Computed properties of Zr3NbZn2 (P4/mmm)

Zr3NbZn2 was modelled from Zr3NbPd2 (P4/mmm) by replacing Pd by Zn.

We optimised the atoms and lattice with plane-wave PBEsol in our DFT code, keeping the symmetry. For comparison we relaxed it with the hybrid HSE06 (our DFT code).

Computing times, on virtual CPUs of a shared AMD EPYC server
Method | k-points | One run
PBEsol (our DFT code) | 11×11×4 | 28 s on 1 CPU
r2SCAN (our DFT code) | 11×11×4 | 44 s on 1 CPU
r2SCAN-L (VASP) | 11×11×4 | not given
HSE06 (our DFT code) | 9×9×3 | 27 s on 4 CPUs
One run is the wall time to compute the 6-atom cell from scratch, at fixed geometry with those k-points, plus any analysis of its bands, orbitals and charges, which differs between methods.

The plasma energy is the unscreened one, from the bands' slopes on the Fermi surface, which was sampled on a fine grid of its own, and not on the k-mesh. It is not the plasmon's energy, which is shifted by transitions between bands. Among metals that have been measured, Drude fits to optical data mostly come within 10% of such values for simple and noble metals. They are up to about 40% lower for transition metals and their compounds, and lower still for strongly correlated ones. The mean over directions is a root mean square, and can be far from the value in any one direction: here the values in the basal plane and along c differ by a factor of up to 1.6. The resistivity is only the part that phonons cause in a perfect, ordered crystal, by the Boltzmann equation with harmonic phonons and no thermal expansion. In tests, half of 74 compounds measured 1.1 to 2 times r2SCAN's value, or 1.2 to 2.1 times PBEsol's, in part from their defects. A quarter measured more, carbides often several times as much, and a few about a third less than was computed. With a mean free path under about 3 nm a real metal's resistivity begins to saturate. That is left out, and may be why PBEsol puts titanium's and vanadium's about 25% high. Vanadium's is 60% high in r2SCAN, which makes its coupling too strong. The mean over directions is the inverse of the mean conductivity, and is near a polycrystal's value. HSE06 tends to make a metal's bands too wide and its moments too large, so a GGA is often nearer to measurement.

Formation energy (eV/atom): PBEsol gives −0.176, HSE06 gives −0.146
Volume per atom (Å³): PBEsol gives 18.50, HSE06 gives 19.25
Resistivity from phonons at 300 K (mean over directions), in μΩ cm: PBEsol gives 40.9
Drude plasma energy (mean over directions), in eV: PBEsol gives 4.46

It has no band gap in PBEsol, and the states at the Fermi level are mainly Zr d and Nb d. It has none in HSE06 either. r2SCAN in our DFT code disagrees on the resistivity from phonons at 300 K (mean over directions), giving 56.0 μΩ cm.

At 0 K, PBEsol finds no imaginary vibration in a supercell of 192 atoms.

data_Zr3NbZn2
_symmetry_space_group_name_H-M 'P4/mmm'
_symmetry_Int_Tables_number 123
_cell_length_a 3.389
_cell_length_b 3.389
_cell_length_c 9.669
_cell_angle_alpha 90
_cell_angle_beta 90
_cell_angle_gamma 90
loop_
_atom_site_label
_atom_site_fract_x
_atom_site_fract_y
_atom_site_fract_z
Zr1 0 0 0
Zr2 0 0 0.3306
Nb1 0.5 0.5 0.5
Zn1 0.5 0.5 0.1658